Computed properties of BaEuCoAgAs2 (Pmm2)

This crystal was derived from Ba2CoAgAs2 (Pmm2; itself made from BaPdAs by substitution) by making a 1 + 1 superlattice of Ba and Eu (001) planes ({10-10} on the underlying hexagonal axes).

VASP relaxed the cell in PBEsol, with PBE PAW potentials (Co, As, Ag, Ba_sv, Eu), a 500 eV cutoff, Gaussian smearing of 0.1 eV. A copy was also relaxed with the machine-learned potential MACE-MPA-0.

Computing times, on virtual CPUs of a shared server
Method | k-points | One run
PBEsol (VASP) | 8×7×5 | 4.9 min on 16 CPUs
MACE-MPA-0 | n/a | under 1 s on 1 CPU
One run is the wall time to compute the 6-atom cell from scratch, at fixed geometry with those k-points, plus any analysis of its bands, orbitals and charges, which differs between methods.

The density of states is a broadened average over interpolated bands, and can be 20% or more from the value at the Fermi level itself. The orbitals' densities at the program's own Fermi level add up to more than the PBEsol density of states. Two such values in three are over 10% too low, and some by half. PBEsol: Without U the 4f levels lie too near the Fermi level. The spins were started parallel, and another order may lie lower.

The crystal is orthorhombic (Pmm2). Its primitive cell in POSCAR format:
BaEuCoAgAs2
1.0
4.2099 0 0
0 4.5141 0
0 0 7.3627
Co As Ag Eu Ba
1 2 1 1 1
Direct
0 0.5 0.6804
0 0.5 0.3589
0.5 0.5 0.8194
0.5 0.5 0.1606
0 0 0.9778
0.5 0 0.5029

At 0 K, MACE-MPA-0 finds no imaginary vibration in a supercell of 24 atoms.

Property | PBEsol | MACE-MPA-0
Formation energy (eV/atom) | −0.609 | −0.609
Spin moment per atom (μB) | 1.23 | n/a
Volume per atom (Å³) | 23.32 | 24.83
Bulk modulus (GPa) | n/a | 50
Density of states within 0.4 eV of E_F (states/eV per atom) | 1.26 | n/a

It has no band gap in PBEsol, and the states at the Fermi level are mainly Eu f and Co d.